Relaxed structures: GaAlN2

One point defect at a time was put into GaAlN2: Al vacancy; Al-on-Ga antisite. The perfect cell has 36 atoms. Its lattice was held, and the atoms relaxed.

A neutral Al-on-Ga antisite in GaAlN2 (P3m1), 36-atom cell, relaxed in PBEsol (VASP):
{"group": "R3m", "cell": {"a": 9.438, "c": 15.287}, "sites": [["Al", "3a", 0, 0, 0.1661], ["Al", "9b", 0.1107, 0.2215, 0.3317], ["Al", "9b", 0.1109, 0.2218, 0.9997], ["Al", "9b", 0.1111, 0.2222, 0.6658], ["Ga", "3a", 0, 0, 0.4998], ["Ga", "3a", 0, 0, 0.8333], ["Ga", "18c", 0.0005, 0.3339, 0.833], ["N", "3a", 0, 0, 0.2913], ["N", "3a", 0, 0, 0.6279], ["N", "3a", 0, 0, 0.9615], ["N", "9b", 0.1087, 0.2174, 0.1243], ["N", "9b", 0.111, 0.2221, 0.4562], ["N", "9b", 0.111, 0.2221, 0.7899], ["N", "18c", 0.0001, 0.3331, 0.9615]]}
